Relaxed structures from a DFT study of P on O's site in BeO (P63mc)

They can include metastable forms and reference structures, such as a clean host or a free molecule. Learned potentials proposed many of the starting structures, and made any amorphous part.

A periodic cell (Be52O51P, charge +5), relaxed in r2SCAN:
104
Lattice="6.7271 6.991 0 -2.6908 9.3213 0 4.0363 2.3303 8.741" pbc="T T T"
Be 5.35 6.095 0.041
Be -0.027 6.197 0.018
Be 2.663 6.212 0.022
Be -1.366 8.421 0.041
Be 1.305 8.507 0.022
Be 3.893 8.577 0.043
Be 2.666 10.868 0.028
Be 5.25 10.934 0.046
Be 1.36 13.204 0.022
Be 4.007 13.184 0.02
Be 1.372 3.946 0.07
Be 0.126 10.876 0.156
P -0.109 1.542 0.314
O 1.325 3.857 1.671
O 4.001 3.853 1.677
O -0.027 6.191 1.665
O 2.667 6.2 1.669
O 5.355 6.203 1.666
O -1.372 8.539 1.67
O 1.313 8.526 1.665
O 4.009 8.526 1.66
O -0.008 10.867 1.714
O 2.681 10.859 1.691
O 5.366 10.86 1.662
O 3.997 13.197 1.693
Be 3.979 5.406 2.191
Be 1.331 5.47 2.219
Be 0.006 7.71 2.216
Be 2.621 7.749 2.214
Be 1.378 10.051 2.223
Be 4.027 10.076 2.218
Be 2.67 12.399 2.171
Be 5.349 12.454 2.207
Be 4.013 14.749 2.216
Be 2.665 3.097 2.251
Be 5.098 7.612 2.309
Be -1.083 9.917 2.34
Be 6.703 10.395 2.329
O 5.373 7.746 3.835
O 2.669 7.759 3.849
O 8.061 7.765 3.849
O 1.303 10.053 3.842
O 4.043 10.05 3.837
O 6.711 10.088 3.849
O 2.673 3.107 3.881
O 1.316 5.42 3.854
O 4.013 5.445 3.852
O -0.025 7.743 3.851
O 5.358 12.41 3.857
O 4.027 14.762 3.862
O 2.67 12.401 3.975
Be 3.961 3.93 4.269
Be 2.674 10.664 4.311
Be 4.093 13.242 4.285
Be 1.325 3.89 4.42
Be 2.627 6.231 4.361
Be 5.377 6.204 4.369
Be 1.311 8.502 4.402
Be 4.012 8.517 4.412
Be 6.71 8.538 4.387
Be -0.002 10.87 4.412
Be 5.347 10.858 4.417
Be 6.706 13.189 4.403
Be 5.396 15.525 4.389
Be 2.672 12.264 5.625
O 2.63 6.22 6.028
O 1.319 8.528 6.048
O 4.024 8.516 6.045
O 6.712 8.532 6.03
O 2.672 10.783 5.968
O 5.356 10.867 6.047
O 5.409 15.567 6.025
O 4.11 3.904 6.084
O 5.362 6.185 6.053
O 9.423 8.566 6.056
O 8.079 10.867 6.063
O 3.945 13.201 6.084
O 6.675 13.19 6.054
Be 3.939 5.521 6.362
Be 2.682 3.101 6.507
Be 4.121 14.901 6.486
Be 2.659 7.782 6.57
Be 5.363 7.793 6.584
Be 8.067 7.798 6.569
Be 1.324 10.066 6.569
Be 4.027 10.068 6.57
Be 6.705 10.082 6.57
Be 5.381 12.386 6.605
Be 8.019 12.424 6.574
Be 6.73 14.741 6.58
Be 5.485 4.219 7.17
O 6.617 5.348 8.162
O 2.664 7.747 8.23
O 5.357 7.739 8.23
O 8.047 7.748 8.23
O 3.994 10.091 8.22
O 6.701 10.081 8.223
O 8.041 12.418 8.241
O 6.689 14.742 8.241
O 8.049 17.078 8.235
O 4.017 5.308 8.263
O 9.461 10.13 8.263
O 5.344 12.409 8.252
O 2.568 12.511 8.376

A periodic cell (Be52O51P, charge +4, atomic moments summing to 0.7 μB), relaxed in r2SCAN:
104
Lattice="6.7271 6.991 0 -2.6908 9.3213 0 4.0363 2.3303 8.741" pbc="T T T"
Be 2.682 10.864 0.005
Be 5.259 10.939 0.043
P 0.242 2.383 1.388
O -1.346 8.555 1.638
O 4.04 8.562 1.649
O 3.968 13.278 1.627
O 1.242 3.691 1.72
O 4.009 3.879 1.676
O -0.008 6.203 1.651
O 2.703 6.199 1.663
O 5.362 6.25 1.668
O 1.349 8.525 1.652
O 0.076 10.852 1.655
O 2.702 10.875 1.661
O 5.297 11.011 1.692
Be 5.259 12.604 2.108
Be 4.032 5.404 2.195
Be 1.369 5.649 2.216
Be 0.009 7.777 2.188
Be 2.673 7.791 2.182
Be -1.107 9.973 2.241
Be 1.411 10.065 2.196
Be 4.007 10.111 2.23
Be 2.684 12.419 2.18
Be 4.018 14.805 2.182
Be 2.793 3.027 2.26
Be 5.137 7.666 2.287
Be 6.435 11.123 2.819
O 1.32 5.393 3.793
O -0.001 7.747 3.83
O 2.688 7.744 3.824
O 5.385 7.757 3.829
O 8.071 7.766 3.803
O 1.346 10.07 3.836
O 5.451 12.345 3.776
O 2.705 12.405 3.847
O 4.057 14.737 3.823
O 2.705 3.079 3.875
O 4.044 5.404 3.932
O 4.029 10.068 3.864
O 6.699 10.119 3.939
Be 4.061 3.81 4.325
Be 2.654 6.229 4.345
Be 4.045 13.189 4.348
Be 1.38 3.85 4.44
Be 5.455 6.212 4.353
Be 1.342 8.529 4.386
Be 4.013 8.527 4.404
Be 6.73 8.53 4.383
Be 0.014 10.826 4.391
Be 2.679 10.83 4.376
Be 6.727 13.22 4.407
Be 5.391 15.512 4.383
Be 5.282 10.806 4.533
Be 4.038 5.451 6.006
O 2.679 6.195 6.002
O 5.402 6.194 6.02
O 1.347 8.519 6.025
O 4.037 8.511 6.032
O 6.725 8.519 6.023
O 9.404 8.502 6.01
O 2.696 10.831 6.007
O 8.063 10.863 6.034
O 4.084 13.179 5.976
O 6.741 13.18 6.019
O 5.384 15.512 6.015
O 5.358 10.852 6.088
O 4.046 3.865 6.153
Be 5.383 7.765 6.543
Be 9.301 10 6.516
Be 2.835 12.333 6.483
Be 4.073 14.72 6.532
Be 8.063 7.726 6.562
Be 2.684 7.759 6.555
Be 1.343 10.066 6.551
Be 4.021 10.052 6.593
Be 6.711 10.068 6.579
Be 5.416 12.411 6.58
Be 8.068 12.413 6.575
Be 6.731 14.741 6.56
Be 4.05 3.755 7.87
O 2.744 12.379 8.131
O 6.725 5.41 8.204
O 2.688 7.745 8.21
O 5.38 7.729 8.219
O 8.069 7.741 8.219
O 4.035 10.062 8.224
O 6.737 10.074 8.219
O 9.405 10.055 8.167
O 5.398 12.408 8.213
O 8.087 12.418 8.221
O 6.722 14.741 8.212
O 8.068 17.088 8.199
O 4.04 5.262 8.557
Be 5.476 6.24 8.616
Be 4.029 8.529 8.716
Be 6.75 8.538 8.726
Be 9.416 8.52 8.728
Be 2.692 10.844 8.718
Be 5.386 10.851 8.734
Be 8.071 10.865 8.727
Be 4.076 13.167 8.717
Be 5.398 15.519 8.736
Be 8.039 15.552 8.703

A periodic cell (Be52O51P, charge +3, atomic moments summing to 1.3 μB), relaxed in r2SCAN:
104
Lattice="6.7271 6.991 0 -2.6908 9.3213 0 4.0363 2.3303 8.741" pbc="T T T"
Be -1.35 8.421 0.058
Be 0.092 10.921 0.059
P 0.262 1.391 1.215
O 1.389 3.9 1.632
O 0.026 6.18 1.637
O 2.715 6.207 1.64
O 5.369 6.158 1.637
O 4.043 8.519 1.626
O 5.409 10.876 1.626
O -1.286 8.457 1.696
O 1.359 8.522 1.652
O 0.096 10.843 1.701
O 2.739 10.86 1.661
O 1.359 13.167 1.67
O 4.036 13.19 1.666
Be 2.718 3.094 2.208
Be 4.014 5.38 2.171
Be 1.388 5.465 2.175
Be 0.072 7.672 2.211
Be 2.676 7.752 2.178
Be 1.46 10.058 2.197
Be 4.078 10.078 2.176
Be 2.711 12.405 2.172
Be 5.383 12.446 2.171
Be 4.041 14.72 2.209
Be 5.118 7.578 2.26
Be 6.758 10.413 2.259
Be -0.928 9.837 2.412
O 1.358 5.423 3.816
O 4.045 5.425 3.836
O 0.023 7.738 3.847
O 5.398 7.747 3.796
O 2.71 7.759 3.821
O 1.368 10.065 3.832
O 4.061 10.074 3.818
O 6.742 10.085 3.794
O 5.402 12.409 3.818
O 4.056 14.745 3.834
O 2.701 3.092 3.856
O 8.127 7.724 3.885
O 2.691 12.415 3.951
Be 3.997 3.905 4.289
Be 2.682 6.222 4.346
Be 2.712 10.776 4.334
Be 4.116 13.221 4.332
Be 1.348 3.888 4.361
Be 5.415 6.196 4.361
Be 1.361 8.512 4.388
Be 4.041 8.536 4.38
Be 6.748 8.528 4.353
Be 0.046 10.853 4.398
Be 5.377 10.864 4.377
Be 6.746 13.18 4.381
Be 5.404 15.48 4.423
Be 2.732 12.393 5.915
O 2.674 6.231 5.983
O 5.409 6.23 5.986
O 1.345 8.539 6.027
O 4.042 8.541 6.014
O 6.737 8.542 5.99
O 9.419 8.506 6.01
O 2.692 10.849 6.004
O 5.372 10.867 6.011
O 8.045 10.871 5.983
O 4.049 13.199 6.005
O 6.723 13.19 6.023
O 5.382 15.503 6.038
O 4.039 3.877 6.115
Be 4.04 5.606 6.444
Be 8.056 7.729 6.547
Be 5.398 7.791 6.539
Be 9.271 10.004 6.454
Be 6.702 10.089 6.542
Be 8.061 12.43 6.539
Be 2.683 7.784 6.55
Be 1.348 10.074 6.561
Be 4.044 10.09 6.556
Be 5.39 12.411 6.558
Be 4.043 14.747 6.56
Be 6.734 14.739 6.565
Be 3.946 3.933 7.745
O 4.026 5.486 8.094
O 9.366 10.077 8.099
O 6.719 5.413 8.216
O 8.067 7.748 8.196
O 2.688 7.771 8.201
O 5.389 7.77 8.185
O 4.018 10.116 8.206
O 6.715 10.094 8.189
O 5.355 12.423 8.214
O 8.074 12.42 8.191
O 6.727 14.745 8.217
O 8.075 17.091 8.218
O 2.47 12.546 8.605
Be 5.399 6.238 8.701
Be 4.042 8.53 8.721
Be 6.729 8.543 8.721
Be 9.397 8.509 8.705
Be 5.38 10.863 8.736
Be 8.047 10.875 8.704
Be 6.741 13.198 8.733
Be 9.402 13.216 8.704
Be 5.393 15.526 8.734
Be 8.066 15.512 8.738

A periodic cell (Be52O51P, charge +3), relaxed in r2SCAN:
104
Lattice="6.7271 6.991 0 -2.6908 9.3213 0 4.0363 2.3303 8.741" pbc="T T T"
Be -1.352 8.397 0.049
P 0.689 1.506 1.304
O 1.416 4.008 1.633
O 0.04 6.158 1.632
O 2.74 6.239 1.64
O 5.402 6.177 1.64
O 4.101 8.527 1.632
O 5.39 10.884 1.608
O 4.042 3.847 1.664
O -1.272 8.294 1.678
O 1.357 8.524 1.651
O 2.673 10.842 1.66
O -0.264 10.933 1.663
O 4.01 13.148 1.664
Be 2.682 3.204 2.226
Be 4.035 5.404 2.169
Be 1.4 5.497 2.183
Be 0.078 7.629 2.206
Be 2.715 7.759 2.176
Be 1.488 9.978 2.24
Be 4.085 10.082 2.169
Be 6.766 10.365 2.156
Be 2.686 12.39 2.187
Be 5.387 12.428 2.163
Be 4.029 14.664 2.198
Be 5.211 7.601 2.263
Be -1.183 9.58 2.504
O 1.36 5.436 3.826
O 4.051 5.43 3.833
O 2.711 7.771 3.815
O 5.404 7.751 3.807
O 1.345 10.07 3.815
O 4.055 10.081 3.808
O 6.754 10.073 3.757
O 5.402 12.405 3.816
O 4.059 14.733 3.84
O 2.696 3.095 3.851
O 0.024 7.733 3.853
O 2.682 12.411 3.936
O 8.112 7.678 3.955
Be 3.998 3.908 4.302
Be 2.684 6.226 4.346
Be 2.706 10.792 4.333
Be 4.102 13.202 4.328
Be 1.34 3.891 4.353
Be 5.417 6.199 4.36
Be 1.355 8.504 4.393
Be 4.044 8.54 4.374
Be 6.744 8.53 4.364
Be 0.024 10.85 4.396
Be 5.391 10.857 4.353
Be 6.745 13.175 4.381
Be 5.405 15.442 4.479
O 2.669 6.241 5.975
O 5.412 6.237 5.978
O 1.339 8.539 6.023
O 4.042 8.545 6.005
O 9.421 8.516 6.017
O 6.74 8.552 5.999
O 2.689 10.846 5.997
O 5.379 10.867 5.999
O 8.049 10.875 5.984
Be 2.717 12.394 5.979
O 4.045 13.196 6.011
O 6.719 13.188 6.024
O 4.034 3.882 6.12
O 5.383 15.495 6.069
Be 4.038 5.612 6.449
Be 2.685 7.789 6.547
Be 5.399 7.799 6.534
Be 9.289 10.02 6.479
Be 4.049 10.088 6.545
Be 6.711 10.096 6.545
Be 5.392 12.405 6.542
Be 8.064 12.432 6.537
Be 8.061 7.74 6.556
Be 1.343 10.074 6.562
Be 6.737 14.733 6.579
Be 4.029 14.758 6.552
Be 3.95 3.954 7.812
O 4.021 5.52 8.066
O 9.386 10.098 8.138
O 6.71 5.434 8.202
O 2.687 7.782 8.195
O 5.397 7.79 8.174
O 8.08 7.763 8.206
O 4.028 10.111 8.191
O 6.723 10.11 8.196
O 5.341 12.427 8.219
O 8.067 12.428 8.192
O 6.72 14.739 8.224
O 8.071 17.078 8.212
O 2.519 12.503 8.525
Be 5.385 6.268 8.696
Be 4.047 8.531 8.717
Be 9.422 8.534 8.716
Be 6.738 8.557 8.721
Be 5.377 10.859 8.728
Be 8.068 10.884 8.711
Be 6.729 13.195 8.73
Be 9.403 13.224 8.692
Be 4.089 13.254 8.663
Be 5.391 15.538 8.731
Be 8.063 15.505 8.738

A periodic cell (Be52O51P, charge +1), relaxed in r2SCAN:
104
Lattice="6.7271 6.991 0 -2.6908 9.3213 0 4.0363 2.3303 8.741" pbc="T T T"
Be 1.37 3.901 0.013
Be 0.005 6.214 0.002
Be 2.691 6.216 0.003
Be 5.368 6.185 0.013
Be -1.336 8.513 0.007
Be 1.344 8.539 0.001
Be 4.008 8.554 0.011
Be 0.035 10.875 0.009
Be 2.699 10.878 0.009
Be 5.366 10.901 0.012
Be 1.346 13.195 0.009
Be 4.032 13.209 0.01
O -1.287 8.445 1.648
O 3.923 8.545 1.649
O 5.341 10.987 1.65
O 4.026 3.855 1.662
O 1.404 3.98 1.656
O 5.304 6.122 1.656
O 0.017 6.203 1.657
O 2.695 6.23 1.661
O 1.33 8.536 1.656
P 6.727 8.542 1.737
O 0.118 10.855 1.653
O 2.72 10.882 1.658
O 4.016 13.228 1.659
Be 2.695 3.091 2.19
Be 3.995 5.376 2.193
Be 1.375 5.484 2.193
Be 5.096 7.61 2.22
Be 0.028 7.717 2.195
Be 2.636 7.771 2.193
Be -1.062 9.927 2.207
Be 1.42 10.089 2.189
Be 4.05 10.109 2.188
Be 6.728 10.423 2.22
Be 2.692 12.428 2.188
Be 5.353 12.494 2.19
Be 4.024 14.764 2.188
O 1.348 5.445 3.847
O 0.006 7.762 3.849
O 2.683 7.766 3.846
O 8.094 7.752 3.844
O 1.36 10.09 3.843
O 4.047 10.097 3.839
O 5.38 12.445 3.843
O 4.033 14.764 3.84
O 2.695 3.103 3.862
O 4.025 5.419 3.867
O 5.353 7.753 3.853
O 6.728 10.128 3.853
O 2.685 12.431 3.862
Be 1.354 3.901 4.378
Be 4.037 3.876 4.363
Be 2.68 6.223 4.377
Be 5.386 6.198 4.378
Be 1.343 8.541 4.386
Be 6.725 8.546 4.39
Be 4.016 8.555 4.387
Be 0.021 10.869 4.375
Be 2.7 10.864 4.364
Be 5.364 10.893 4.385
Be 4.043 13.213 4.366
Be 6.729 13.207 4.386
Be 5.382 15.51 4.387
O 2.685 6.229 6.024
O 5.393 6.219 6.019
O 1.342 8.549 6.032
O 4.037 8.544 6.025
O 6.729 8.546 6.019
O 9.414 8.531 6.019
O 2.698 10.86 6.014
O 5.379 10.879 6.024
O 8.064 10.88 6.02
O 4.054 13.207 6.016
O 6.736 13.206 6.031
O 5.38 15.526 6.029
O 4.037 3.88 6.142
Be 4.037 5.536 6.503
Be 9.333 10.047 6.504
Be 2.785 12.374 6.498
Be 8.064 7.749 6.561
Be 2.684 7.787 6.565
Be 5.385 7.779 6.56
Be 1.347 10.089 6.564
Be 4.047 10.086 6.562
Be 6.713 10.1 6.559
Be 5.404 12.428 6.563
Be 8.07 12.437 6.567
Be 4.045 14.756 6.567
Be 6.73 14.757 6.569
Be 4.045 3.878 7.967
O 4.04 5.45 8.188
O 6.724 5.428 8.214
O 2.691 7.779 8.205
O 5.385 7.77 8.201
O 8.063 7.758 8.204
O 4.042 10.093 8.199
O 6.725 10.094 8.198
O 9.407 10.089 8.19
O 2.715 12.414 8.176
O 5.397 12.422 8.205
O 8.084 12.428 8.214
O 6.729 14.758 8.216
O 8.069 17.097 8.213

A periodic cell (Be52O51P, charge +4, atomic moments summing to 0.6 μB), relaxed in r2SCAN:
104
Lattice="6.7271 6.991 0 -2.6908 9.3213 0 4.0363 2.3303 8.741" pbc="T T T"
Be 1.335 3.967 0.017
Be 5.337 6.066 0.047
Be -0.017 6.203 0
Be 2.673 6.217 0.018
Be -1.356 8.416 0.042
Be 1.323 8.517 0.019
Be 3.93 8.581 0.034
Be 2.684 10.865 0.021
Be 1.333 13.18 0.013
Be 4.014 13.163 0.018
Be 0.103 10.874 0.135
P 6.585 8.353 0.586
O 1.328 3.862 1.646
O 5.377 10.861 1.631
O 3.997 3.827 1.675
O 5.324 6.121 1.683
O -0.018 6.18 1.653
O 2.671 6.197 1.668
O -1.344 8.481 1.681
O 1.323 8.52 1.666
O 4.038 8.51 1.663
O -0.02 10.845 1.716
O 2.688 10.851 1.687
O 4 13.173 1.688
Be 2.657 3.086 2.236
Be 3.964 5.37 2.201
Be 1.333 5.451 2.202
Be 0.02 7.687 2.219
Be 2.636 7.745 2.207
Be 1.382 10.051 2.22
Be 4.044 10.076 2.2
Be 2.668 12.391 2.179
Be 5.356 12.431 2.189
Be 4.015 14.712 2.22
Be 5.12 7.559 2.31
Be -1.081 9.874 2.349
Be 6.707 10.352 2.266
O 1.311 5.414 3.84
O 5.374 7.74 3.83
O 2.673 7.766 3.837
O 1.313 10.062 3.845
O 4.042 10.063 3.83
O 6.713 10.078 3.815
O 5.36 12.407 3.847
O 2.671 3.101 3.877
O 4.004 5.437 3.854
O -0.015 7.739 3.856
O 8.07 7.749 3.855
O 4.032 14.747 3.856
O 2.668 12.407 3.993
Be 3.958 3.928 4.307
Be 2.623 6.231 4.348
Be 2.679 10.712 4.326
Be 4.09 13.232 4.318
Be 1.324 3.883 4.405
Be 5.381 6.194 4.37
Be 1.317 8.511 4.401
Be 4.015 8.526 4.398
Be 6.715 8.534 4.375
Be 0.003 10.873 4.419
Be 5.355 10.859 4.402
Be 6.705 13.183 4.399
Be 5.39 15.508 4.399
Be 2.684 12.319 5.731
O 5.38 6.221 6.003
O 2.596 6.258 5.986
O 4.023 8.534 6.031
O 6.722 8.549 6.018
O 1.312 8.55 6.045
O 2.674 10.806 5.987
O 5.362 10.875 6.039
O 6.672 13.194 6.05
O 5.395 15.552 6.03
O 4.082 3.924 6.093
O 9.419 8.576 6.067
O 8.084 10.87 6.057
O 3.948 13.22 6.089
Be 3.922 5.635 6.412
Be 2.692 3.119 6.538
Be 4.094 14.839 6.488
Be 2.652 7.803 6.562
Be 5.376 7.803 6.562
Be 8.061 7.786 6.566
Be 1.324 10.084 6.578
Be 4.031 10.083 6.565
Be 6.713 10.094 6.565
Be 5.357 12.406 6.6
Be 8.02 12.43 6.565
Be 6.723 14.744 6.578
Be 5.178 4.384 7.373
O 4.105 5.515 8.042
O 6.631 5.362 8.175
O 8.041 7.733 8.223
O 2.67 7.762 8.215
O 5.382 7.79 8.209
O 4.009 10.101 8.216
O 6.72 10.091 8.219
O 8.064 12.42 8.224
O 6.692 14.739 8.236
O 8.053 17.07 8.245
O 9.44 10.096 8.319
O 5.348 12.412 8.251
O 2.546 12.511 8.447
Be 9.396 13.216 8.711

A periodic cell (Be112O111P, charge -1), relaxed in r2SCAN:
224
Lattice="-1.3454 11.6517 -4.3705 -9.4179 6.991 4.3705 9.4179 -2.3303 8.741" pbc="T T T"
O -1.346 8.538 -2.718
O -2.773 10.775 -2.716
O 0.082 10.774 -2.716
O -4.164 13.186 -2.715
Be -1.346 10.122 -2.187
Be -2.908 12.304 -2.089
O -0.001 3.178 -0.652
O -1.348 5.457 -0.542
O -2.695 7.774 -0.537
O 0.003 7.777 -0.535
O -4.062 10.075 -0.523
O -1.347 10.103 -0.525
O 1.369 10.077 -0.523
O -5.415 12.42 -0.523
O -6.726 14.754 -0.537
O -2.782 12.376 -0.44
Be -0.001 1.554 -0.267
Be -1.329 3.889 0.004
Be -2.69 6.223 -0.002
Be -0.001 6.225 -0.002
Be -4.045 8.537 0.003
Be 1.355 8.539 0.004
Be -1.346 8.552 -0.004
Be -5.393 10.869 0.006
Be -2.709 10.851 0.032
Be 0.016 10.852 0.031
Be -6.74 13.203 0.002
Be -4.066 13.202 0.031
Be -8.067 15.534 -0.003
O -5.385 6.214 1.648
O -2.712 6.255 1.649
O -6.713 8.551 1.619
O 4.045 8.557 1.647
O -8.06 10.887 1.619
O -9.421 13.205 1.645
O -1.347 13.201 1.63
O -8.051 15.498 1.648
O -5.377 15.529 1.649
P 0.004 1.557 1.654
O -4.042 3.889 1.655
O -1.391 4.008 1.655
O 1.391 4.006 1.656
O 0.001 6.253 1.654
O 2.712 6.255 1.651
O -4.044 8.55 1.653
O -1.348 8.554 1.653
O 1.352 8.553 1.656
O -5.387 10.873 1.658
O -2.698 10.858 1.677
O 0.001 10.859 1.676
O 2.693 10.879 1.655
O -6.728 13.198 1.652
O -4.054 13.207 1.675
Be -2.671 3.097 2.184
Be 2.67 3.095 2.184
Be -4.037 5.44 2.183
Be 4.036 5.439 2.183
Be -1.372 5.503 2.189
Be 1.372 5.502 2.19
Be -5.383 7.767 2.185
Be -2.7 7.788 2.185
Be 0 7.789 2.185
Be 2.703 7.789 2.187
Be -6.734 10.095 2.185
Be -4.046 10.097 2.196
Be -1.349 10.098 2.197
Be 1.35 10.102 2.193
Be 4.039 10.105 2.186
Be -8.075 12.431 2.185
Be -5.388 12.422 2.196
Be -2.687 12.431 2.167
Be -0.006 12.432 2.167
Be -6.716 14.743 2.185
Be -9.418 14.759 2.183
Be -4.04 14.756 2.192
Be -8.031 17.035 2.189
Be 1.562 0.65 2.281
Be -0.001 3.359 2.281
O -8.013 7.732 3.717
O 4.071 0.77 3.848
O -2.688 3.105 3.845
O 2.688 3.104 3.845
O 5.385 3.108 3.836
O -6.715 5.426 3.826
O -4.03 5.437 3.834
O 4.032 5.435 3.834
O -1.353 5.471 3.847
O 1.354 5.47 3.848
O -5.368 7.762 3.829
O -2.689 7.78 3.836
O 0 7.782 3.837
O 2.689 7.777 3.837
O 5.37 7.758 3.825
O -6.738 10.093 3.839
O -4.044 10.099 3.845
O -1.35 10.1 3.844
O 1.342 10.102 3.84
O 4.024 10.097 3.83
O -8.071 12.447 3.83
O -5.387 12.423 3.844
O -2.691 12.429 3.833
O -0.001 12.43 3.833
O -6.718 14.757 3.836
O -4.041 14.754 3.836
O 1.436 0.724 3.931
O 0 3.21 3.93
Be -0.001 1.552 4.247
Be -2.688 15.525 4.35
Be 4.047 -0.781 4.375
Be 2.72 1.549 4.402
Be 5.396 1.554 4.375
Be -4.032 3.881 4.364
Be -1.358 3.909 4.399
Be 1.358 3.908 4.4
Be 4.032 3.88 4.365
Be -8.063 6.226 4.372
Be -5.377 6.21 4.367
Be -2.694 6.227 4.371
Be 0 6.227 4.373
Be 2.695 6.225 4.372
Be 5.376 6.213 4.367
Be -6.735 8.529 4.374
Be -4.036 8.546 4.371
Be 4.035 8.547 4.368
Be -1.345 8.551 4.372
Be 1.345 8.551 4.37
Be 6.717 8.557 4.372
Be -8.09 10.879 4.375
Be -5.396 10.868 4.381
Be -2.697 10.879 4.368
Be -0.004 10.88 4.366
Be 2.689 10.874 4.372
Be 5.39 10.862 4.375
Be -6.726 13.209 4.373
Be -4.038 13.201 4.368
Be -1.346 13.205 4.362
Be 1.347 13.202 4.367
Be -5.377 15.536 4.37
O 6.714 -0.764 5.99
O 2.709 1.556 6.046
O 5.39 1.556 6.026
O -1.359 3.892 6.042
O 1.361 3.89 6.043
O 4.037 3.873 6.019
O 6.726 3.885 6.018
O -5.351 6.197 6.022
O -2.684 6.217 6.022
O 0.001 6.216 6.024
O 2.688 6.21 6.022
O 5.359 6.178 6.017
O -6.601 8.523 6.026
O -3.996 8.547 6.019
O 1.336 8.545 6.019
O 4.007 8.529 6.022
O -1.337 8.55 6.02
O -5.377 10.879 6.027
O -2.694 10.882 6.019
O -0.014 10.882 6.017
O 2.646 10.875 6.02
O -4.034 13.203 6.018
O -1.347 13.205 6.017
O 1.342 13.203 6.017
O -2.691 15.517 5.986
Be 0 3.095 6.529
Be 2.678 7.762 6.55
Be -1.352 10.107 6.549
Be 4.046 0.778 6.566
Be 6.735 0.778 6.555
Be 2.698 3.103 6.563
Be 5.386 3.106 6.557
Be 8.07 3.112 6.554
Be -4.023 5.428 6.551
Be -1.344 5.439 6.556
Be 1.347 5.436 6.557
Be 4.028 5.418 6.552
Be 6.726 5.439 6.553
Be 5.34 7.714 6.559
Be -5.315 7.759 6.56
Be -2.673 7.771 6.55
Be -0.001 7.77 6.551
Be -4.037 10.101 6.554
Be 1.321 10.102 6.552
Be 3.967 10.091 6.561
Be -2.691 12.433 6.555
Be -0.004 12.434 6.554
Be 2.689 12.43 6.553
Be -4.034 14.757 6.551
Be -1.346 14.761 6.55
O 8.013 -1.589 8.086
O 4.043 0.775 8.214
O 6.736 0.775 8.209
O 0 3.099 8.188
O 2.697 3.103 8.207
O 5.386 3.106 8.207
O -4.028 5.432 8.2
O -1.344 5.439 8.2
O 1.345 5.437 8.201
O 4.033 5.425 8.201
O -2.683 7.771 8.195
O -0.001 7.772 8.197
O 2.683 7.765 8.195
O -1.35 10.106 8.197
O 1.331 10.103 8.2
O -2.691 12.433 8.206
O -0.002 12.433 8.205
O -1.346 14.766 8.206
Be 1.344 3.872 8.721
Be 4.038 3.877 8.743
Be -2.692 6.219 8.726
Be 0 6.216 8.726
Be 2.695 6.215 8.726
Be -1.349 8.553 8.725
Be 1.348 8.55 8.726
Be -2.692 10.881 8.739
Be -0.007 10.881 8.738
Be -1.346 13.218 8.746
Be 5.393 1.55 8.75
O 1.345 3.864 10.357
O 0.001 6.215 10.363
O -1.358 8.559 10.359
Be 2.69 3.103 10.922
Be -1.372 5.42 10.864
Be 1.373 5.418 10.865
Be 0 7.801 10.867
